Relaxed structures: SiS2

In SiS2 at 6 GPa, every S atom was replaced by O, Se or Te. Each began in the structure of SiS2, and the atoms and the lattice relaxed at 6 GPa within its symmetry.

SiO2 (I-42d), at 6 GPa, relaxed in HSE06:
{"group": "I-42d", "cell": {"a": 4.566, "c": 7.268}, "sites": [["O", "8d", 0.1478, 0.75, 0.125], ["Si", "4a", 0, 0, 0]]}

SiO2 (I-42d), at 6 GPa, relaxed in PBEsol:
{"group": "I-42d", "cell": {"a": 4.49, "c": 7.306}, "sites": [["O", "8d", 0.1611, 0.75, 0.125], ["Si", "4a", 0, 0, 0]]}

SiO2 (I-42d), at 6 GPa, relaxed in r2SCAN:
{"group": "I-42d", "cell": {"a": 4.489, "c": 7.304}, "sites": [["O", "8d", 0.1573, 0.75, 0.125], ["Si", "4a", 0, 0, 0]]}

SiSe2 (I-42d), at 6 GPa, relaxed in HSE06:
{"group": "I-42d", "cell": {"a": 5.314, "c": 9.418}, "sites": [["Se", "8d", 0.2379, 0.75, 0.625], ["Si", "4a", 0, 0, 0]]}

SiSe2 (I-42d), at 6 GPa, relaxed in PBEsol:
{"group": "I-42d", "cell": {"a": 5.173, "c": 9.534}, "sites": [["Se", "8d", 0.2242, 0.75, 0.625], ["Si", "4a", 0, 0, 0]]}

SiTe2 (I-42d), at 6 GPa, relaxed in HSE06:
{"group": "I-42d", "cell": {"a": 5.587, "c": 10.555}, "sites": [["Si", "4a", 0, 0, 0], ["Te", "8d", 0.2185, 0.75, 0.625]]}

SiTe2 (I-42d), at 6 GPa, relaxed in PBEsol:
{"group": "I-42d", "cell": {"a": 5.485, "c": 10.506}, "sites": [["Si", "4a", 0, 0, 0], ["Te", "8d", 0.2045, 0.75, 0.625]]}

SiTe2 (I-42d), at 6 GPa, relaxed in r2SCAN:
{"group": "I-42d", "cell": {"a": 5.628, "c": 10.576}, "sites": [["Si", "4a", 0, 0, 0], ["Te", "8d", 0.2205, 0.75, 0.625]]}
